Relaxed structures: CoNiSi2

In CoNiSi2, every Si atom was replaced by Al, Ge or Sn. Each began in the structure of CoNiSi2, and the atoms and the lattice relaxed within its symmetry.

CoNiSi2 (Pmn21), relaxed in PBEsol (VASP):
{"group": "Pmn2_1", "cell": {"a": 3.135, "b": 5.169, "c": 5.726}, "sites": [["Co", "2a", 0, 0.7554, 0.8066], ["Ni", "2a", 0, 0.2573, 0.692], ["Si", "2a", 0, 0.4314, 0.0739], ["Si", "2a", 0, 0.9374, 0.4275]]}

CoNiSi2 (Pmn21), relaxed in BLYP (SIESTA):
{"group": "Pmn2_1", "cell": {"a": 3.289, "b": 5.251, "c": 5.886}, "sites": [["Co", "2a", 0, 0.7527, 0.8022], ["Ni", "2a", 0, 0.2548, 0.696], ["Si", "2a", 0, 0.4329, 0.0759], ["Si", "2a", 0, 0.9391, 0.4258]]}

CoNiAl2 (Pmn21), unstable to distortion according to a learned potential, relaxed in PBEsol (VASP):
{"group": "Pmn2_1", "cell": {"a": 2.72, "b": 6.199, "c": 5.905}, "sites": [["Al", "2a", 0, 0.4382, 0.0541], ["Al", "2a", 0, 0.9414, 0.448], ["Co", "2a", 0, 0.7588, 0.8206], ["Ni", "2a", 0, 0.2602, 0.6773]]}

CoNiAl2 (Pmn21), unstable to distortion according to a learned potential, relaxed in BLYP (SIESTA):
{"group": "Pmn2_1", "cell": {"a": 2.843, "b": 6.25, "c": 6.072}, "sites": [["Al", "2a", 0, 0.438, 0.0582], ["Al", "2a", 0, 0.9411, 0.4437], ["Co", "2a", 0, 0.7587, 0.819], ["Ni", "2a", 0, 0.2598, 0.6791]]}

CoNiGe2 (Pmn21), relaxed in PBEsol (VASP):
{"group": "Pmn2_1", "cell": {"a": 3.336, "b": 5.275, "c": 5.861}, "sites": [["Co", "2a", 0, 0.7549, 0.8052], ["Ge", "2a", 0, 0.4393, 0.0815], ["Ge", "2a", 0, 0.9441, 0.4198], ["Ni", "2a", 0, 0.2568, 0.6935]]}

CoNiGe2 (Pmn21), relaxed in BLYP (SIESTA):
{"group": "Pmn2_1", "cell": {"a": 3.508, "b": 5.374, "c": 6.114}, "sites": [["Co", "2a", 0, 0.752, 0.7966], ["Ge", "2a", 0, 0.4468, 0.0833], ["Ge", "2a", 0, 0.9524, 0.4185], ["Ni", "2a", 0, 0.2539, 0.7016]]}

CoNiSn2 (Pnnm), relaxed in PBEsol (VASP):
{"group": "Pnnm", "cell": {"a": 5.093, "b": 6.771, "c": 3.85}, "sites": [["Co", "2b", 0, 0, 0.5], ["Ni", "2c", 0, 0.5, 0], ["Sn", "4g", 0.2465, 0.8303, 0]]}

CoNiSn2 (Pnnm), relaxed in BLYP (SIESTA):
{"group": "Pnnm", "cell": {"a": 5.237, "b": 7.031, "c": 4.014}, "sites": [["Co", "2b", 0, 0, 0.5], ["Ni", "2c", 0, 0.5, 0], ["Sn", "4g", 0.2464, 0.831, 0]]}

CoNiAl2 (Pmn21), held on the lattice of CoNiSi2, spin-polarized, relaxed in PBEsol (VASP):
{"group": "Pmn2_1", "cell": {"a": 3.135, "b": 5.169, "c": 5.725}, "sites": [["Al", "2a", 0, 0.4277, 0.0822], ["Al", "2a", 0, 0.9257, 0.419], ["Co", "2a", 0, 0.7672, 0.819], ["Ni", "2a", 0, 0.2652, 0.6798]]}

CoNiAl2 (Pmn21), held on the lattice of CoNiSi2, spin-polarized, relaxed in BLYP (SIESTA):
{"group": "Pmn2_1", "cell": {"a": 3.288, "b": 5.251, "c": 5.886}, "sites": [["Al", "2a", 0, 0.4287, 0.0832], ["Al", "2a", 0, 0.9292, 0.4176], ["Co", "2a", 0, 0.7673, 0.8126], ["Ni", "2a", 0, 0.2659, 0.6866]]}
